Relaxed structures: W2MoReS8

Biaxial strain was applied to W2MoReS8 in the (100) plane. Positive strain is tensile. Indices refer to the conventional cell of the ordered crystal (Cm). The atoms and the rest of the lattice relaxed, so that the only stress is the imposed one.

W2MoReS8 (Cm), relaxed in PBE+D3(BJ) (VASP):
{"group": "Cm", "cell": {"a": 24.758, "b": 3.144, "c": 5.454, "beta": 102.7}, "sites": [["Mo", "2a", 0.3751, 0, 0.043], ["Re", "2a", 0.125, 0.5, 0.9747], ["S", "2a", 0.0577, 0.5, 0.2254], ["S", "2a", 0.0619, 0, 0.7269], ["S", "2a", 0.188, 0, 0.853], ["S", "2a", 0.1922, 0.5, 0.3594], ["S", "2a", 0.3099, 0.5, 0.1433], ["S", "2a", 0.3099, 0, 0.6443], ["S", "2a", 0.4401, 0, 0.7734], ["S", "2a", 0.4402, 0.5, 0.2743], ["W", "2a", 0.125, 0, 0.4414], ["W", "2a", 0.375, 0.5, 0.5409]]}

W2MoReS8 (Cm), -1% biaxial strain in the (100) plane, relaxed in PBE+D3(BJ) (VASP):
{"group": "Cm", "cell": {"a": 24.845, "b": 3.113, "c": 5.399, "beta": 102.52}, "sites": [["Mo", "2a", 0.3751, 0, 0.043], ["Re", "2a", 0.125, 0.5, 0.974], ["S", "2a", 0.0574, 0.5, 0.225], ["S", "2a", 0.0614, 0, 0.7264], ["S", "2a", 0.1885, 0, 0.8534], ["S", "2a", 0.1926, 0.5, 0.3595], ["S", "2a", 0.3097, 0.5, 0.1431], ["S", "2a", 0.3097, 0, 0.6444], ["S", "2a", 0.4403, 0, 0.7737], ["S", "2a", 0.4404, 0.5, 0.2744], ["W", "2a", 0.125, 0, 0.442], ["W", "2a", 0.3749, 0.5, 0.541]]}

W2MoReS8 (Cm), +1% biaxial strain in the (100) plane, relaxed in PBE+D3(BJ) (VASP):
{"group": "Cm", "cell": {"a": 24.668, "b": 3.176, "c": 5.508, "beta": 102.87}, "sites": [["Mo", "2a", 0.3751, 0, 0.0431], ["Re", "2a", 0.125, 0.5, 0.9745], ["S", "2a", 0.0581, 0.5, 0.2258], ["S", "2a", 0.0623, 0, 0.7276], ["S", "2a", 0.1875, 0, 0.8527], ["S", "2a", 0.1918, 0.5, 0.3589], ["S", "2a", 0.3101, 0.5, 0.1437], ["S", "2a", 0.3101, 0, 0.6443], ["S", "2a", 0.4399, 0, 0.773], ["S", "2a", 0.44, 0.5, 0.2742], ["W", "2a", 0.125, 0, 0.4414], ["W", "2a", 0.375, 0.5, 0.5408]]}

W2MoReS8 (Cm), +2% biaxial strain in the (100) plane, relaxed in PBE+D3(BJ) (VASP):
{"group": "Cm", "cell": {"a": 24.584, "b": 3.207, "c": 5.563, "beta": 103.05}, "sites": [["Mo", "2a", 0.1249, 0.5, 0.957], ["Re", "2a", 0.375, 0, 0.0266], ["S", "2a", 0.0601, 0, 0.7259], ["S", "2a", 0.0603, 0.5, 0.2274], ["S", "2a", 0.1897, 0.5, 0.3558], ["S", "2a", 0.1897, 0, 0.856], ["S", "2a", 0.3087, 0, 0.6418], ["S", "2a", 0.3128, 0.5, 0.1471], ["S", "2a", 0.4373, 0.5, 0.2714], ["S", "2a", 0.4413, 0, 0.7739], ["W", "2a", 0.125, 0, 0.4593], ["W", "2a", 0.375, 0.5, 0.5577]]}

W2MoReS8 (Cm), +2% biaxial strain in the (100) plane, other dimensions held, relaxed in PBE+D3(BJ) (VASP):
{"group": "Cm", "cell": {"a": 24.783, "b": 3.207, "c": 5.563, "beta": 102.94}, "sites": [["Mo", "2a", 0.1249, 0.5, 0.957], ["Re", "2a", 0.375, 0, 0.0263], ["S", "2a", 0.0606, 0, 0.7264], ["S", "2a", 0.0608, 0.5, 0.2279], ["S", "2a", 0.1892, 0.5, 0.3554], ["S", "2a", 0.1892, 0, 0.8555], ["S", "2a", 0.3092, 0, 0.6423], ["S", "2a", 0.3133, 0.5, 0.1476], ["S", "2a", 0.4368, 0.5, 0.271], ["S", "2a", 0.4408, 0, 0.7734], ["W", "2a", 0.125, 0, 0.4593], ["W", "2a", 0.375, 0.5, 0.5579]]}
